Relaxed structures: MoAg

Biaxial strain was applied to MoAg in the (001) plane. Positive strain is tensile. Indices refer to the conventional cell of the ordered crystal (Cmmm). On the tetragonal axes of the simpler crystal in which Mo and Ag aren't told apart, (001) is of the type {110}. The atoms and the rest of the lattice relaxed, so that the only stress is the imposed one.

MoAg (Cmmm), unstable to distortion according to a learned potential, relaxed in PBEsol (VASP):
{"group": "Cmmm", "cell": {"a": 3.403, "b": 4.014, "c": 4.611}, "sites": [["Ag", "2a", 0, 0, 0], ["Mo", "2c", 0, 0.5, 0.5]]}

MoAg (Cmmm), -1.6% biaxial strain in the (001) plane, relaxed in PBEsol (VASP):
{"group": "Cmmm", "cell": {"a": 3.348, "b": 3.951, "c": 4.677}, "sites": [["Ag", "2a", 0, 0, 0], ["Mo", "2c", 0, 0.5, 0.5]]}

MoAg (Cmmm), -0.8% biaxial strain in the (001) plane, relaxed in PBEsol (VASP):
{"group": "Cmmm", "cell": {"a": 3.375, "b": 3.983, "c": 4.644}, "sites": [["Ag", "2a", 0, 0, 0], ["Mo", "2c", 0, 0.5, 0.5]]}

MoAg (Cmmm), +0.8% biaxial strain in the (001) plane, relaxed in PBEsol (VASP):
{"group": "Cmmm", "cell": {"a": 3.429, "b": 4.048, "c": 4.579}, "sites": [["Ag", "2a", 0, 0, 0], ["Mo", "2c", 0, 0.5, 0.5]]}

MoAg (Cmmm), +1.6% biaxial strain in the (001) plane, relaxed in PBEsol (VASP):
{"group": "Cmmm", "cell": {"a": 3.457, "b": 4.08, "c": 4.544}, "sites": [["Ag", "2a", 0, 0, 0], ["Mo", "2c", 0, 0.5, 0.5]]}

MoAg (Cmmm), +1.6% biaxial strain in the (001) plane, other dimensions held, relaxed in PBEsol (VASP):
{"group": "Cmmm", "cell": {"a": 3.457, "b": 4.08, "c": 4.611}, "sites": [["Ag", "2a", 0, 0, 0], ["Mo", "2c", 0, 0.5, 0.5]]}
